Relaxed structures: LuAlO3

Biaxial strain was applied to LuAlO3 in the (0001) plane. Positive strain is tensile. The atoms and the rest of the lattice relaxed, so that the only stress is the imposed one.

LuAlO3 (R3c), relaxed in LDA (GPAW):
{"group": "R3c", "cell": {"a": 5.179, "c": 12.616}, "sites": [["Al", "6a", 0, 0, 0.3512], ["Lu", "6a", 0, 0, 0.1165], ["O", "18b", 0.0848, 0.3416, 0.4274]]}

LuAlO3 (R3c), -0.8% biaxial strain in the (0001) plane, relaxed in PBEsol (VASP) (doubtful):
{"group": "R3c", "cell": {"a": 5.177, "c": 12.834}, "sites": [["Al", "6a", 0, 0, 0.3509], ["Lu", "6a", 0, 0, 0.1176], ["O", "18b", 0.087, 0.3413, 0.4272]]}

LuAlO3 (R3c), +0.8% biaxial strain in the (0001) plane, relaxed in PBEsol (VASP) (doubtful):
{"group": "R3c", "cell": {"a": 5.261, "c": 12.66}, "sites": [["Al", "6a", 0, 0, 0.3512], ["Lu", "6a", 0, 0, 0.1154], ["O", "18b", 0.0846, 0.341, 0.4278]]}

LuAlO3 (R3c), +1.6% biaxial strain in the (0001) plane, relaxed in PBEsol (VASP) (doubtful):
{"group": "R3c", "cell": {"a": 5.303, "c": 12.579}, "sites": [["Al", "6a", 0, 0, 0.3513], ["Lu", "6a", 0, 0, 0.1141], ["O", "18b", 0.0834, 0.3407, 0.4282]]}

LuAlO3 (R3c), +1.6% biaxial strain in the (0001) plane, relaxed in LDA (GPAW):
{"group": "R3c", "cell": {"a": 5.262, "c": 12.432}, "sites": [["Al", "6a", 0, 0, 0.3514], ["Lu", "6a", 0, 0, 0.1137], ["O", "18b", 0.0823, 0.3409, 0.4283]]}

LuAlO3 (R3c), +1.6% biaxial strain in the (0001) plane, relaxed in LAK (VASP):
{"group": "R3c", "cell": {"a": 5.331, "c": 12.749}, "sites": [["Al", "6a", 0, 0, 0.3514], ["Lu", "6a", 0, 0, 0.1169], ["O", "18b", 0.0855, 0.3409, 0.4272]]}

LuAlO3 (R3c), +1.6% biaxial strain in the (0001) plane, other dimensions held, relaxed in PBEsol (VASP) (doubtful):
{"group": "R3c", "cell": {"a": 5.303, "c": 12.746}, "sites": [["Al", "6a", 0, 0, 0.3515], ["Lu", "6a", 0, 0, 0.1174], ["O", "18b", 0.0833, 0.342, 0.427]]}
